Relaxed structures: Mo2S2SeTe

In Mo2S2SeTe, every Mo atom was replaced by Hf, Re or Pt. Each began in the structure of Mo2S2SeTe, and the atoms and the lattice relaxed within its symmetry.

Mo2S2SeTe (P3m1), relaxed in LDA (Quantum ESPRESSO):
{"group": "P3m1", "cell": {"a": 3.241, "c": 12.662}, "sites": [["Mo", "1a", 0, 0, 0.2719], ["Mo", "1c", "2/3", "1/3", 0.7356], ["S", "1a", 0, 0, 0.617], ["S", "1c", "2/3", "1/3", 0.3888], ["Se", "1a", 0, 0, 0.8676], ["Te", "1c", "2/3", "1/3", 0.1192]]}

Hf2S2SeTe (P3m1), relaxed in r2SCAN+D3(BJ) (VASP) (doubtful):
{"group": "P3m1", "cell": {"a": 3.632, "c": 13.024}, "sites": [["Hf", "1a", 0, 0, 0.277], ["Hf", "1c", "2/3", "1/3", 0.7326], ["S", "1a", 0, 0, 0.6189], ["S", "1c", "2/3", "1/3", 0.3845], ["Se", "1a", 0, 0, 0.8632], ["Te", "1c", "2/3", "1/3", 0.1238]]}

Hf2S2SeTe (P3m1), relaxed in PBE+D3(BJ) (VASP):
{"group": "P3m1", "cell": {"a": 3.594, "c": 12.75}, "sites": [["Hf", "1a", 0, 0, 0.2787], ["Hf", "1c", "2/3", "1/3", 0.7317], ["S", "1a", 0, 0, 0.6148], ["S", "1c", "2/3", "1/3", 0.3897], ["Se", "1a", 0, 0, 0.8674], ["Te", "1c", "2/3", "1/3", 0.1177]]}

Hf2S2SeTe (P3m1), relaxed in LDA (SIESTA):
{"group": "P3m1", "cell": {"a": 3.546, "c": 12.425}, "sites": [["Hf", "1a", 0, 0, 0.2814], ["Hf", "1c", "2/3", "1/3", 0.7299], ["S", "1a", 0, 0, 0.611], ["S", "1c", "2/3", "1/3", 0.394], ["Se", "1a", 0, 0, 0.8682], ["Te", "1c", "2/3", "1/3", 0.1155]]}

Re2S2SeTe (P3m1), unstable to distortion according to a learned potential, relaxed in r2SCAN+D3(BJ) (VASP):
{"group": "P3m1", "cell": {"a": 3.296, "c": 12.766}, "sites": [["Re", "1a", 0, 0, 0.2753], ["Re", "1c", "2/3", "1/3", 0.7345], ["S", "1a", 0, 0, 0.6233], ["S", "1c", "2/3", "1/3", 0.3848], ["Se", "1a", 0, 0, 0.864], ["Te", "1c", "2/3", "1/3", 0.1181]]}

Re2S2SeTe (P3m1), unstable to distortion according to a learned potential, relaxed in PBE+D3(BJ) (VASP):
{"group": "P3m1", "cell": {"a": 3.208, "c": 12.8}, "sites": [["Re", "1a", 0, 0, 0.2765], ["Re", "1c", "2/3", "1/3", 0.7319], ["S", "1a", 0, 0, 0.6171], ["S", "1c", "2/3", "1/3", 0.3896], ["Se", "1a", 0, 0, 0.8719], ["Te", "1c", "2/3", "1/3", 0.113]]}

Re2S2SeTe (P3m1), unstable to distortion according to a learned potential, relaxed in LDA (SIESTA):
{"group": "P3m1", "cell": {"a": 3.186, "c": 12.731}, "sites": [["Re", "1a", 0, 0, 0.2793], ["Re", "1c", "2/3", "1/3", 0.729], ["S", "1a", 0, 0, 0.6141], ["S", "1c", "2/3", "1/3", 0.3926], ["Se", "1a", 0, 0, 0.8718], ["Te", "1c", "2/3", "1/3", 0.1132]]}

Pt2S2SeTe (P3m1), unstable to distortion according to a learned potential, relaxed in r2SCAN+D3(BJ) (VASP):
{"group": "P3m1", "cell": {"a": 3.585, "c": 11.137}, "sites": [["Pt", "1a", 0, 0, 0.2692], ["Pt", "1c", "2/3", "1/3", 0.7351], ["S", "1a", 0, 0, 0.6164], ["S", "1c", "2/3", "1/3", 0.3905], ["Se", "1a", 0, 0, 0.8699], ["Te", "1c", "2/3", "1/3", 0.1188]]}

Pt2S2SeTe (P3m1), unstable to distortion according to a learned potential, relaxed in PBE+D3(BJ) (VASP):
{"group": "P3m1", "cell": {"a": 3.561, "c": 10.944}, "sites": [["Pt", "1a", 0, 0, 0.2706], ["Pt", "1c", "2/3", "1/3", 0.7357], ["S", "1a", 0, 0, 0.6134], ["S", "1c", "2/3", "1/3", 0.3929], ["Se", "1a", 0, 0, 0.8766], ["Te", "1c", "2/3", "1/3", 0.1107]]}

Pt2S2SeTe (P3m1), unstable to distortion according to a learned potential, relaxed in LDA (Quantum ESPRESSO):
{"group": "P3m1", "cell": {"a": 3.526, "c": 10.883}, "sites": [["Pt", "1a", 0, 0, 0.2737], ["Pt", "1c", "2/3", "1/3", 0.736], ["S", "1a", 0, 0, 0.6134], ["S", "1c", "2/3", "1/3", 0.393], ["Se", "1a", 0, 0, 0.8746], ["Te", "1c", "2/3", "1/3", 0.1093]]}

Hf2S2SeTe (P3m1), held on the lattice of Mo2S2SeTe, relaxed in r2SCAN+D3(BJ) (VASP):
{"group": "P3m1", "cell": {"a": 3.29, "c": 12.954}, "sites": [["Hf", "1a", 0, 0, 0.2803], ["Hf", "1c", "2/3", "1/3", 0.7314], ["S", "1a", 0, 0, 0.6108], ["S", "1c", "2/3", "1/3", 0.3988], ["Se", "1a", 0, 0, 0.8694], ["Te", "1c", "2/3", "1/3", 0.1093]]}

Hf2S2SeTe (P3m1), held on the lattice of Mo2S2SeTe, relaxed in PBE+D3(BJ) (VASP):
{"group": "P3m1", "cell": {"a": 3.265, "c": 12.661}, "sites": [["Hf", "1a", 0, 0, 0.2811], ["Hf", "1c", "2/3", "1/3", 0.7305], ["S", "1a", 0, 0, 0.6062], ["S", "1c", "2/3", "1/3", 0.4041], ["Se", "1a", 0, 0, 0.8754], ["Te", "1c", "2/3", "1/3", 0.1026]]}

Hf2S2SeTe (P3m1), held on the lattice of Mo2S2SeTe, relaxed in LDA (SIESTA):
{"group": "P3m1", "cell": {"a": 3.258, "c": 12.57}, "sites": [["Hf", "1a", 0, 0, 0.2827], ["Hf", "1c", "2/3", "1/3", 0.7294], ["S", "1a", 0, 0, 0.6059], ["S", "1c", "2/3", "1/3", 0.4046], ["Se", "1a", 0, 0, 0.8745], ["Te", "1c", "2/3", "1/3", 0.103]]}
